Relaxed structures: Co3NiSi4

A uniaxial stress strained Co3NiSi4 along [1-100]. Positive strain is tensile. Indices refer to the conventional cell of the ordered crystal (R3). On the cubic axes of the simpler crystal in which Co and Ni aren't told apart, [1-100] is of the type <211>. The atoms and the rest of the lattice relaxed, so that the only stress is the imposed one.

Co3NiSi4 (R3), -3% uniaxial strain along [1-100], relaxed in PBE (VASP):
8
Lattice="1.7589 2.5961 -3.1661 -3.515 2.5973 0.0026 1.7569 2.5997 3.1679" pbc="T T T"
Co -0.151 4.804 -1.597
Si 1.221 3.017 -0.975
Si -1.42 3.011 -0.606
Ni -0.007 1.15 0.012
Si 0.004 6.56 -0.004
Co 1.403 4.81 0.664
Co -1.258 4.8 0.932
Si 0.211 3.02 1.591

Co3NiSi4 (R3), -1.5% uniaxial strain along [1-100], relaxed in PBE (VASP):
8
Lattice="1.7854 2.5861 -3.1521 -3.5693 2.5859 0.0007 1.7849 2.5872 3.1527" pbc="T T T"
Co -0.15 4.786 -1.592
Si 1.24 3.003 -0.974
Si -1.445 3 -0.605
Ni -0.003 1.143 0.005
Si 0.002 6.53 -0.002
Co 1.426 4.788 0.664
Co -1.278 4.783 0.927
Si 0.212 3.004 1.582

Co3NiSi4 (R3), +1.5% uniaxial strain along [1-100], relaxed in PBE (VASP):
8
Lattice="1.8386 2.565 -3.1253 -3.6792 2.5667 0.0003 1.8381 2.5649 3.1249" pbc="T T T"
Co -0.15 4.75 -1.581
Si 1.274 2.977 -0.969
Si -1.498 2.98 -0.602
Ni 0.003 1.13 -0.004
Si -0.002 6.472 0.002
Co 1.472 4.748 0.665
Co -1.323 4.754 0.92
Si 0.213 2.976 1.569

Co3NiSi4 (R3), +3% uniaxial strain along [1-100], relaxed in PBE (VASP):
8
Lattice="1.8649 2.554 -3.1123 -3.7353 2.5597 0.0014 1.8628 2.5545 3.1115" pbc="T T T"
Co -0.152 4.733 -1.575
Si 1.289 2.965 -0.966
Si -1.526 2.971 -0.601
Ni 0.004 1.124 -0.006
Si -0.005 6.445 0.005
Co 1.495 4.729 0.665
Co -1.347 4.741 0.916
Si 0.212 2.965 1.564

Co3NiSi4 (R3), +3% uniaxial strain along [1-100], other dimensions held, relaxed in PBE (VASP):
8
Lattice="1.8664 2.5757 -3.1385 -3.7327 2.5757 0 1.8664 2.5757 3.1385" pbc="T T T"
Co -0.142 4.772 -1.59
Si 1.29 2.99 -0.975
Si -1.522 2.993 -0.604
Ni 0.004 1.126 -0.005
Si 0.001 6.493 0.003
Co 1.494 4.769 0.675
Co -1.345 4.777 0.918
Si 0.219 2.989 1.577
